Relaxed structures: MgScGa

Films of MgScGa with (10-10) faces were cut to different thicknesses. Each has the bulk's composition, and bare surfaces. The in-plane lattice was held at the bulk's, and all atoms relaxed.

MgScGa (P63/mmc), relaxed in r2SCAN+SOC:
{"group": "P6_3/mmc", "cell": {"a": 4.755, "c": 5.876}, "sites": [["Ga", "2d", "1/3", "2/3", 0.75], ["Mg", "2a", 0, 0, 0], ["Sc", "2c", "1/3", "2/3", 0.25]]}

The (10-10) surface of MgScGa (P63/mmc), 4.1 Å film, relaxed in r2SCAN:
6
Lattice="4.7553 0 0 0 5.8764 0 0 0 15.7269" pbc="T T F"
Sc 0 1.469 6.344
Ga 0 4.407 6.622
Mg 2.378 0 7.863
Mg 2.378 2.938 7.863
Ga 0 1.469 9.105
Sc 0 4.407 9.383

The (10-10) surface of MgScGa (P63/mmc), 4.1 Å film, relaxed in PBEsol:
6
Lattice="4.7231 0 0 0 5.8313 0 0 0 15.7269" pbc="T T F"
Sc 0 1.458 6.353
Ga 0 4.373 6.638
Mg 2.362 0 7.863
Mg 2.362 2.916 7.863
Ga 0 1.458 9.089
Sc 0 4.373 9.374

The (10-10) surface of MgScGa (P63/mmc), 4.1 Å film, relaxed in r2SCAN+SOC:
6
Lattice="4.755 0 0 0 5.876 0 0 0 15.7269" pbc="T T F"
Sc 0 1.469 6.344
Ga 0 4.407 6.622
Mg 2.378 0 7.863
Mg 2.378 2.938 7.863
Ga 0 1.469 9.104
Sc 0 4.407 9.383

The (10-10) surface of MgScGa (P63/mmc), 8.2 Å film, relaxed in r2SCAN:
12
Lattice="4.7553 0 0 0 5.8764 0 0 0 19.8172" pbc="T T F"
Sc 0 1.469 6.424
Ga 0 4.407 6.478
Mg 2.378 2.959 7.736
Mg 2.378 5.856 7.736
Ga 0 1.469 9.202
Sc 0 4.407 9.225
Sc 2.378 1.469 10.592
Ga 2.378 4.407 10.615
Mg 0 0.021 12.081
Mg 0 2.917 12.081
Ga 2.378 1.469 13.339
Sc 2.378 4.407 13.393

The (10-10) surface of MgScGa (P63/mmc), 8.2 Å film, relaxed in PBEsol:
12
Lattice="4.7231 0 0 0 5.8313 0 0 0 19.8172" pbc="T T F"
Sc 0 1.458 6.461
Ga 0 4.373 6.508
Mg 2.362 2.934 7.766
Mg 2.362 5.813 7.766
Ga 0 1.458 9.211
Sc 0 4.373 9.234
Sc 2.362 1.458 10.583
Ga 2.362 4.373 10.606
Mg 0 0.018 12.051
Mg 0 2.898 12.051
Ga 2.362 1.458 13.309
Sc 2.362 4.373 13.356

The (10-10) surface of MgScGa (P63/mmc), 8.2 Å film, relaxed in r2SCAN+SOC:
12
Lattice="4.755 0 0 0 5.876 0 0 0 19.8172" pbc="T T F"
Sc 0 1.469 6.424
Ga 0 4.407 6.478
Mg 2.378 2.959 7.736
Mg 2.378 5.855 7.736
Ga 0 1.469 9.202
Sc 0 4.407 9.225
Sc 2.378 1.469 10.592
Ga 2.378 4.407 10.615
Mg 0 0.021 12.081
Mg 0 2.917 12.081
Ga 2.378 1.469 13.339
Sc 2.378 4.407 13.393

The (10-10) surface of MgScGa (P63/mmc), 12.3 Å film, relaxed in r2SCAN:
18
Lattice="4.7553 0 0 0 5.8764 0 0 0 23.9075" pbc="T T F"
Sc 0 1.469 6.416
Ga 0 4.407 6.447
Mg 2.378 2.962 7.703
Mg 2.378 5.853 7.703
Ga 0 1.469 9.182
Sc 0 4.407 9.208
Sc 2.378 1.469 10.556
Ga 2.378 4.407 10.587
Mg 0 0 11.954
Mg 0 2.938 11.954
Ga 2.378 1.469 13.32
Sc 2.378 4.407 13.352
Sc 0 1.469 14.7
Ga 0 4.407 14.726
Mg 2.378 0.024 16.204
Mg 2.378 2.914 16.204
Ga 0 1.469 17.46
Sc 0 4.407 17.492

The (10-10) surface of MgScGa (P63/mmc), 12.3 Å film, relaxed in PBEsol:
18
Lattice="4.7231 0 0 0 5.8313 0 0 0 23.9075" pbc="T T F"
Sc 0 1.458 6.458
Ga 0 4.373 6.487
Mg 2.362 2.936 7.743
Mg 2.362 5.811 7.743
Ga 0 1.458 9.199
Sc 0 4.373 9.23
Sc 2.362 1.458 10.569
Ga 2.362 4.373 10.593
Mg 0 0 11.954
Mg 0 2.916 11.954
Ga 2.362 1.458 13.315
Sc 2.362 4.373 13.338
Sc 0 1.458 14.677
Ga 0 4.373 14.709
Mg 2.362 0.02 16.165
Mg 2.362 2.896 16.165
Ga 0 1.458 17.42
Sc 0 4.373 17.449

The (10-10) surface of MgScGa (P63/mmc), 12.3 Å film, relaxed in r2SCAN+SOC:
18
Lattice="4.755 0 0 0 5.876 0 0 0 23.9075" pbc="T T F"
Sc 0 1.469 6.416
Ga 0 4.407 6.448
Mg 2.378 2.962 7.704
Mg 2.378 5.852 7.704
Ga 0 1.469 9.182
Sc 0 4.407 9.208
Sc 2.378 1.469 10.556
Ga 2.378 4.407 10.587
Mg 0 0 11.954
Mg 0 2.938 11.954
Ga 2.378 1.469 13.32
Sc 2.378 4.407 13.351
Sc 0 1.469 14.7
Ga 0 4.407 14.725
Mg 2.378 0.024 16.204
Mg 2.378 2.914 16.204
Ga 0 1.469 17.46
Sc 0 4.407 17.491

The (10-10) surface of MgScGa (P63/mmc), 16.4 Å film, relaxed in r2SCAN:
24
Lattice="4.7553 0 0 0 5.8764 0 0 0 27.9979" pbc="T T F"
Sc 0 1.469 6.403
Ga 0 4.407 6.44
Mg 2.378 2.961 7.71
Mg 2.378 5.853 7.71
Ga 0 1.469 9.17
Sc 0 4.407 9.196
Sc 2.378 1.469 10.561
Ga 2.378 4.407 10.557
Mg 0 2.941 11.923
Mg 0 5.874 11.923
Ga 2.378 1.469 13.301
Sc 2.378 4.407 13.323
Sc 0 1.469 14.675
Ga 0 4.407 14.697
Mg 2.378 0.002 16.075
Mg 2.378 2.936 16.075
Ga 0 1.469 17.441
Sc 0 4.407 17.436
Sc 2.378 1.469 18.802
Ga 2.378 4.407 18.828
Mg 0 0.023 20.288
Mg 0 2.915 20.288
Ga 2.378 1.469 21.557
Sc 2.378 4.407 21.595

The (10-10) surface of MgScGa (P63/mmc), 16.4 Å film, relaxed in PBEsol:
24
Lattice="4.7231 0 0 0 5.8313 0 0 0 27.9979" pbc="T T F"
Sc 0 1.458 6.457
Ga 0 4.373 6.492
Mg 2.362 2.934 7.759
Mg 2.362 5.813 7.759
Ga 0 1.458 9.199
Sc 0 4.373 9.23
Sc 2.362 1.458 10.586
Ga 2.362 4.373 10.578
Mg 0 2.917 11.938
Mg 0 5.83 11.938
Ga 2.362 1.458 13.307
Sc 2.362 4.373 13.326
Sc 0 1.458 14.672
Ga 0 4.373 14.691
Mg 2.362 0.002 16.06
Mg 2.362 2.914 16.06
Ga 0 1.458 17.42
Sc 0 4.373 17.412
Sc 2.362 1.458 18.768
Ga 2.362 4.373 18.799
Mg 0 0.019 20.238
Mg 0 2.897 20.238
Ga 2.362 1.458 21.506
Sc 2.362 4.373 21.541

The (10-10) surface of MgScGa (P63/mmc), 16.4 Å film, relaxed in r2SCAN+SOC:
24
Lattice="4.755 0 0 0 5.876 0 0 0 27.9979" pbc="T T F"
Sc 0 1.469 6.404
Ga 0 4.407 6.441
Mg 2.378 2.961 7.71
Mg 2.378 5.853 7.71
Ga 0 1.469 9.17
Sc 0 4.407 9.196
Sc 2.378 1.469 10.561
Ga 2.378 4.407 10.557
Mg 0 2.94 11.923
Mg 0 5.874 11.923
Ga 2.378 1.469 13.301
Sc 2.378 4.407 13.323
Sc 0 1.469 14.675
Ga 0 4.407 14.697
Mg 2.378 0.002 16.075
Mg 2.378 2.936 16.075
Ga 0 1.469 17.441
Sc 0 4.407 17.436
Sc 2.378 1.469 18.802
Ga 2.378 4.407 18.827
Mg 0 0.023 20.288
Mg 0 2.915 20.288
Ga 2.378 1.469 21.557
Sc 2.378 4.407 21.594
